Relaxed structures: LiBiCl6

In LiBiCl6, one Li atom in 4 was replaced by Na, Ni or Zn. All runs used one cell of 32 atoms, in which the atoms and the lattice relaxed.

Na substituting for Li in LiBiCl6 (R-3), 1 in 4, relaxed in PBEsol (VASP):
{"group": "R-3", "cell": {"a": 12.65, "c": 17.443}, "sites": [["Bi", "3a", 0, 0, 0], ["Bi", "9e", 0, 0.5, 0], ["Cl", "18f", 0.0048, 0.6878, 0.4244], ["Cl", "18f", 0.0054, 0.8391, 0.9183], ["Cl", "18f", 0.0095, 0.8311, 0.2425], ["Cl", "18f", 0.0128, 0.8337, 0.599], ["Li", "9d", 0, 0.5, 0.5], ["Na", "3b", 0, 0, 0.5]]}

Ni substituting for Li in LiBiCl6 (R-3), 1 in 4, spin-polarized, relaxed in PBEsol (VASP):
{"group": "R-3", "cell": {"a": 12.514, "c": 17.034}, "sites": [["Bi", "3a", 0, 0, 0], ["Bi", "9e", 0, 0.5, 0], ["Cl", "18f", 0.0002, 0.1521, 0.4238], ["Cl", "18f", 0.0003, 0.6641, 0.418], ["Cl", "18f", 0.0009, 0.1693, 0.7528], ["Cl", "18f", 0.0049, 0.1664, 0.0851], ["Li", "9d", 0, 0.5, 0.5], ["Ni", "3b", 0, 0, 0.5]]}

Zn substituting for Li in LiBiCl6 (R-3), 1 in 4, spin-polarized, relaxed in PBEsol (VASP):
{"group": "R-3", "cell": {"a": 12.58, "c": 17.108}, "sites": [["Bi", "3a", 0, 0, 0], ["Bi", "9e", 0, 0.5, 0], ["Cl", "18f", 0.0006, 0.332, 0.2487], ["Cl", "18f", 0.0019, 0.8396, 0.5798], ["Cl", "18f", 0.002, 0.1643, 0.0846], ["Cl", "18f", 0.0025, 0.8317, 0.2465], ["Li", "9d", 0, 0.5, 0.5], ["Zn", "3b", 0, 0, 0.5]]}
